Relaxed structures: LiNbO3

Films of LiNbO3 with (11-20) faces were cut to different thicknesses. Each has the bulk's composition, and bare surfaces. The in-plane lattice was held at the bulk's, and all atoms relaxed.

The (11-20) surface of LiNbO3 (R3c), 5.2 Å film, relaxed in PBE (Quantum ESPRESSO):
20
Lattice="7.5979 -0.0003 0 -0.509 5.5263 0 0 0 17.6122" pbc="T T F"
O 6.933 1.231 6.602
O 3.597 4.59 6.665
O 1.533 2.979 7.049
Li 1.639 5.188 7.055
Li 5.365 5.292 7.153
Nb -0.229 2.545 7.723
Nb 3.442 3.173 7.78
O 5.359 3.001 7.987
O 3.155 1.141 8.19
O -0.143 4.64 8.175
O 0.111 1.877 9.437
O 2.9 3.904 9.422
O 5.614 0.238 9.625
Nb 3.696 0.41 9.832
Nb -0.483 5.308 9.889
Li 5.62 2.529 10.459
O 1.788 0.216 10.564
Li 1.894 2.425 10.557
O 3.851 1.826 10.947
O 6.679 3.994 11.01
